Relaxed structures: RuIrCo

A uniaxial stress strained RuIrCo along [11-20]. Positive strain is tensile. The atoms and the rest of the lattice relaxed, so that the only stress is the imposed one.

RuIrCo (P3m1), -1% uniaxial strain along [11-20], spin-polarized, relaxed in PBEsol:
{"group": "Cm", "cell": {"a": 4.59, "b": 2.616, "c": 6.336, "beta": 90.22}, "sites": [["Co", "2a", 0.0004, 0, 0.0036], ["Ir", "2a", 0.1665, 0.5, 0.6725], ["Ru", "2a", 0.3332, 0, 0.3239]]}

RuIrCo (P3m1), +1% uniaxial strain along [11-20], spin-polarized, relaxed in PBEsol:
{"group": "Cm", "cell": {"a": 4.562, "b": 2.668, "c": 6.316, "beta": 90.22}, "sites": [["Co", "2a", 0.4997, 0.5, 0.9964], ["Ir", "2a", 0.1668, 0.5, 0.3275], ["Ru", "2a", 0.3336, 0, 0.6761]]}

RuIrCo (P3m1), +2% uniaxial strain along [11-20], spin-polarized, relaxed in PBEsol:
{"group": "Cm", "cell": {"a": 4.549, "b": 2.695, "c": 6.306, "beta": 90.44}, "sites": [["Co", "2a", 0.4994, 0.5, 0.9965], ["Ir", "2a", 0.1668, 0.5, 0.3275], ["Ru", "2a", 0.3339, 0, 0.676]]}

RuIrCo (P3m1), +2% uniaxial strain along [11-20], other dimensions held, spin-polarized, relaxed in PBEsol:
{"group": "Cm", "cell": {"a": 4.576, "b": 2.695, "c": 6.326, "beta": 90.0}, "sites": [["Co", "2a", 0.0006, 0, 0.9965], ["Ir", "2a", 0.3325, 0, 0.3278], ["Ru", "2a", 0.1669, 0.5, 0.6758]]}
